Relaxed structures: Hg4S3Te

In Hg4S3Te, a fraction x of the S atoms was replaced by Se. Every composition used one cell of 8 atoms with 3 of these sites, and the atoms and the lattice relaxed.

Hg4S3Te (Amm2), relaxed in LDA (VASP):
{"group": "Amm2", "cell": {"a": 4.234, "b": 8.489, "c": 11.984}, "sites": [["Hg", "2a", 0, 0, 0.0025], ["Hg", "2a", 0, 0, 0.4824], ["Hg", "4e", 0.5, 0.2354, 0.2567], ["S", "2b", 0.5, 0, 0.125], ["S", "4d", 0, 0.2459, 0.8752], ["Te", "2b", 0.5, 0, 0.6262]]}

Hg4S3Te (Amm2), relaxed in BEEF-vdW (VASP):
{"group": "Amm2", "cell": {"a": 4.41, "b": 8.826, "c": 12.494}, "sites": [["Hg", "2a", 0, 0, 0.0038], ["Hg", "2a", 0, 0, 0.4821], ["Hg", "4e", 0.5, 0.2377, 0.2563], ["S", "2b", 0.5, 0, 0.1259], ["S", "4d", 0, 0.2463, 0.8753], ["Te", "2b", 0.5, 0, 0.625]]}

Hg4S3Te (Amm2), relaxed in r2SCAN+D3(BJ)-ATM (our DFT code):
{"group": "Amm2", "cell": {"a": 4.287, "b": 8.593, "c": 12.136}, "sites": [["Hg", "2a", 0, 0, 0.0034], ["Hg", "2a", 0, 0, 0.4816], ["Hg", "4e", 0.5, 0.2364, 0.2567], ["S", "2b", 0.5, 0, 0.1256], ["S", "4d", 0, 0.2455, 0.8753], ["Te", "2b", 0.5, 0, 0.6255]]}

Hg4S3Te (Amm2), relaxed in HSE12s (our DFT code):
{"group": "Amm2", "cell": {"a": 4.293, "b": 8.605, "c": 12.183}, "sites": [["Hg", "2a", 0, 0, 0.0028], ["Hg", "2a", 0, 0, 0.4828], ["Hg", "4e", 0.5, 0.2363, 0.2565], ["S", "2b", 0.5, 0, 0.1253], ["S", "4d", 0, 0.2468, 0.8751], ["Te", "2b", 0.5, 0, 0.6259]]}

Hg4SeS2Te (Pm), relaxed in r2SCAN (our DFT code):
{"group": "Pm", "cell": {"a": 7.532, "b": 4.349, "c": 7.558, "beta": 109.38}, "sites": [["Hg", "1a", 0.4943, 0, 0.5232], ["Hg", "1a", 0.999, 0, 0.9881], ["Hg", "1b", 0.0151, 0.5, 0.5142], ["Hg", "1b", 0.4923, 0.5, 0.9796], ["S", "1a", 0.6276, 0, 0.879], ["S", "1b", 0.1255, 0.5, 0.8748], ["Se", "1a", 0.1223, 0, 0.3693], ["Te", "1b", 0.6238, 0.5, 0.3718]]}

Hg4SeS2Te (Pm), relaxed in PBEsol (our DFT code):
{"group": "Pm", "cell": {"a": 7.462, "b": 4.31, "c": 7.491, "beta": 109.34}, "sites": [["Hg", "1a", 0.4943, 0, 0.5227], ["Hg", "1a", 0.9983, 0, 0.988], ["Hg", "1b", 0.0159, 0.5, 0.5157], ["Hg", "1b", 0.4922, 0.5, 0.9788], ["S", "1a", 0.6275, 0, 0.8787], ["S", "1b", 0.1256, 0.5, 0.8755], ["Se", "1a", 0.122, 0, 0.3693], ["Te", "1b", 0.6242, 0.5, 0.3713]]}

Hg4SeS2Te (Pm), relaxed in LDA (VASP):
{"group": "Pm", "cell": {"a": 7.404, "b": 4.278, "c": 7.432, "beta": 109.3}, "sites": [["Hg", "1a", 0.4943, 0, 0.5222], ["Hg", "1a", 0.9983, 0, 0.9882], ["Hg", "1b", 0.0159, 0.5, 0.516], ["Hg", "1b", 0.4923, 0.5, 0.9785], ["S", "1a", 0.6276, 0, 0.8788], ["S", "1b", 0.1256, 0.5, 0.8761], ["Se", "1a", 0.1217, 0, 0.3692], ["Te", "1b", 0.6243, 0.5, 0.371]]}

Hg4SeS2Te (Pm), relaxed in BEEF-vdW (VASP):
{"group": "Pm", "cell": {"a": 7.724, "b": 4.459, "c": 7.741, "beta": 109.45}, "sites": [["Hg", "1a", 0.4953, 0, 0.5235], ["Hg", "1a", 0.9996, 0, 0.9883], ["Hg", "1b", 0.0138, 0.5, 0.5128], ["Hg", "1b", 0.4922, 0.5, 0.9805], ["S", "1a", 0.6275, 0, 0.8791], ["S", "1b", 0.1252, 0.5, 0.8739], ["Se", "1a", 0.123, 0, 0.3697], ["Te", "1b", 0.6234, 0.5, 0.3722]]}

Hg4SeS2Te (Pm), relaxed in r2SCAN+D3(BJ)-ATM (our DFT code):
{"group": "Pm", "cell": {"a": 7.499, "b": 4.329, "c": 7.526, "beta": 109.37}, "sites": [["Hg", "1a", 0.494, 0, 0.5234], ["Hg", "1a", 0.9989, 0, 0.9876], ["Hg", "1b", 0.0154, 0.5, 0.5146], ["Hg", "1b", 0.4924, 0.5, 0.9795], ["S", "1a", 0.628, 0, 0.8794], ["S", "1b", 0.1256, 0.5, 0.875], ["Se", "1a", 0.1219, 0, 0.3687], ["Te", "1b", 0.6238, 0.5, 0.3718]]}

Hg4SeS2Te (Pm), relaxed in HSE06 (our DFT code):
{"group": "Pm", "cell": {"a": 7.531, "b": 4.344, "c": 7.555, "beta": 109.49}, "sites": [["Hg", "1a", 0.4945, 0, 0.5219], ["Hg", "1a", 0.9991, 0, 0.989], ["Hg", "1b", 0.0149, 0.5, 0.5142], ["Hg", "1b", 0.4928, 0.5, 0.9799], ["S", "1a", 0.627, 0, 0.8781], ["S", "1b", 0.1253, 0.5, 0.8749], ["Se", "1a", 0.1225, 0, 0.3703], ["Te", "1b", 0.6239, 0.5, 0.3718]]}

Hg4SeS2Te (Pm), relaxed in HSE12s (our DFT code):
{"group": "Pm", "cell": {"a": 7.523, "b": 4.337, "c": 7.547, "beta": 109.49}, "sites": [["Hg", "1a", 0.4943, 0, 0.5219], ["Hg", "1a", 0.9991, 0, 0.989], ["Hg", "1b", 0.0152, 0.5, 0.5144], ["Hg", "1b", 0.4927, 0.5, 0.9796], ["S", "1a", 0.627, 0, 0.8781], ["S", "1b", 0.1253, 0.5, 0.875], ["Se", "1a", 0.1224, 0, 0.3703], ["Te", "1b", 0.624, 0.5, 0.3717]]}

Hg4Se2STe (Amm2), relaxed in BEEF-vdW (VASP):
{"group": "Amm2", "cell": {"a": 4.509, "b": 9.024, "c": 12.767}, "sites": [["Hg", "2a", 0, 0, 0.0082], ["Hg", "2a", 0, 0, 0.4892], ["Hg", "4e", 0.5, 0.2358, 0.2503], ["S", "2b", 0.5, 0, 0.1257], ["Se", "4d", 0, 0.2463, 0.8752], ["Te", "2b", 0.5, 0, 0.6258]]}

Hg4Se2STe (Amm2), relaxed in r2SCAN+D3(BJ)-ATM (our DFT code):
{"group": "Amm2", "cell": {"a": 4.375, "b": 8.769, "c": 12.389}, "sites": [["Hg", "2a", 0, 0, 0.0083], ["Hg", "2a", 0, 0, 0.4888], ["Hg", "4e", 0.5, 0.2348, 0.2505], ["S", "2b", 0.5, 0, 0.1251], ["Se", "4d", 0, 0.2457, 0.8752], ["Te", "2b", 0.5, 0, 0.6263]]}

Hg4Se2STe (Amm2), relaxed in HSE06 (our DFT code):
{"group": "Amm2", "cell": {"a": 4.39, "b": 8.795, "c": 12.444}, "sites": [["Hg", "2a", 0, 0, 0.0075], ["Hg", "2a", 0, 0, 0.4897], ["Hg", "4e", 0.5, 0.2352, 0.2506], ["S", "2b", 0.5, 0, 0.1251], ["Se", "4d", 0, 0.2468, 0.8751], ["Te", "2b", 0.5, 0, 0.6264]]}

Hg4Se2STe (Amm2), relaxed in HSE12s (our DFT code):
{"group": "Amm2", "cell": {"a": 4.384, "b": 8.785, "c": 12.431}, "sites": [["Hg", "2a", 0, 0, 0.0075], ["Hg", "2a", 0, 0, 0.4896], ["Hg", "4e", 0.5, 0.235, 0.2506], ["S", "2b", 0.5, 0, 0.1251], ["Se", "4d", 0, 0.2468, 0.8751], ["Te", "2b", 0.5, 0, 0.6264]]}

Hg4Se3Te (Amm2), relaxed in PBEsol (our DFT code):
{"group": "Amm2", "cell": {"a": 4.406, "b": 8.816, "c": 12.452}, "sites": [["Hg", "2a", 0, 0, 0.0015], ["Hg", "2a", 0, 0, 0.4904], ["Hg", "4e", 0.5, 0.2415, 0.2537], ["Se", "2b", 0.5, 0, 0.125], ["Se", "4d", 0, 0.248, 0.8751], ["Te", "2b", 0.5, 0, 0.6256]]}

Hg4Se3Te (Amm2), relaxed in LDA (VASP):
{"group": "Amm2", "cell": {"a": 4.373, "b": 8.748, "c": 12.344}, "sites": [["Hg", "2a", 0, 0, 0.0013], ["Hg", "2a", 0, 0, 0.4906], ["Hg", "4e", 0.5, 0.2414, 0.2537], ["Se", "2b", 0.5, 0, 0.1248], ["Se", "4d", 0, 0.248, 0.8751], ["Te", "2b", 0.5, 0, 0.6257]]}

Hg4Se3Te (Amm2), relaxed in BEEF-vdW (VASP):
{"group": "Amm2", "cell": {"a": 4.56, "b": 9.121, "c": 12.893}, "sites": [["Hg", "2a", 0, 0, 0.0019], ["Hg", "2a", 0, 0, 0.4903], ["Hg", "4e", 0.5, 0.2425, 0.2535], ["Se", "2b", 0.5, 0, 0.1254], ["Se", "4d", 0, 0.2481, 0.8751], ["Te", "2b", 0.5, 0, 0.6251]]}

Hg4Se3Te (Amm2), relaxed in r2SCAN+D3(BJ)-ATM (our DFT code):
{"group": "Amm2", "cell": {"a": 4.424, "b": 8.853, "c": 12.506}, "sites": [["Hg", "2a", 0, 0, 0.0018], ["Hg", "2a", 0, 0, 0.49], ["Hg", "4e", 0.5, 0.2418, 0.2537], ["Se", "2b", 0.5, 0, 0.1251], ["Se", "4d", 0, 0.2477, 0.8751], ["Te", "2b", 0.5, 0, 0.6253]]}

Hg4Se3Te (Amm2), relaxed in HSE06 (our DFT code):
{"group": "Amm2", "cell": {"a": 4.437, "b": 8.878, "c": 12.568}, "sites": [["Hg", "2a", 0, 0, 0.0016], ["Hg", "2a", 0, 0, 0.4905], ["Hg", "4e", 0.5, 0.242, 0.2537], ["Se", "2b", 0.5, 0, 0.1251], ["Se", "4d", 0, 0.2483, 0.875], ["Te", "2b", 0.5, 0, 0.6253]]}

Hg4Se3Te (Amm2), relaxed in HSE12s (our DFT code):
{"group": "Amm2", "cell": {"a": 4.431, "b": 8.868, "c": 12.554}, "sites": [["Hg", "2a", 0, 0, 0.0016], ["Hg", "2a", 0, 0, 0.4904], ["Hg", "4e", 0.5, 0.2418, 0.2538], ["Se", "2b", 0.5, 0, 0.125], ["Se", "4d", 0, 0.2483, 0.875], ["Te", "2b", 0.5, 0, 0.6254]]}
